GaAl3B2As4P2 (Cm)

GaAl3B2As4P2 was derived from GaAl3B2P6 (Cm; itself made from AlP by substitution) by replacing 66.7% of the P by As in an ordered pattern.

The geometry is from PBE (VASP, 520 eV cutoff) under symmetry constraints. Single-point runs followed with the hybrid HSE03 (VASP). Values from the machine-learned potential PET-OMat-S follow a separate relaxation.

Computing times, on virtual CPUs of a shared server
Method | k-points | One run
PBE (VASP) | 8×8×3 | 3.5 min on 2 CPUs
r2SCAN+rVV10 (VASP) | 8×8×3 | 9 min on 2 CPUs
HSE03 (VASP) | 4×4×2 | 11 min on 6 CPUs
PET-OMat-S | n/a | under 1 s on 1 CPU
One run is the wall time to compute the 12-atom cell from scratch, at fixed geometry with those k-points, plus any analysis of its bands, orbitals and charges, which differs between methods.

The formation energy's elemental references include orthorhombic P.

Property | Method and value
Band gap (eV) | PBE gives 0.33, HSE03 gives 0.84
Formation energy (eV/atom) | PBE gives −0.207, PET-OMat-S gives −0.206
Volume per atom (Å³) | PBE gives 19.10, PET-OMat-S gives 19.12
Bulk modulus (GPa) | PET-OMat-S gives 86
Harmonic-mean electron mass (m_e) | PBE gives 0.277

In PBE the gap is direct; the valence edge is mainly As p and P p.

At 0 K, PET-OMat-S finds no imaginary vibration in a supercell of 24 atoms. Its PBE energy of mixing from GaAl3B2P6 and GaAl3B2As6 in the Cm structure is +6 meV/atom.

The crystal is monoclinic (Cm). Its primitive cell in POSCAR format:
GaAl3B2As4P2
1.0
0 -3.7253 0
1.8258 1.8626 6.851
-8.9839 0 -0.0141
B Al As P Ga
2 3 4 2 1
Direct
0.6222 0.2444 0.7132
0.2151 0.4301 0.4619
0.8871 0.7742 0.7675
0.5678 0.1356 0.1047
0.266 0.532 0.0512
0.0353 0.0705 0.6651
0.326 0.6521 0.337
0.085 0.1699 0.2826
0.404 0.808 0.9409
0.7249 0.4498 0.5887
0.6741 0.3481 0.9426
0.9425 0.8851 0.3948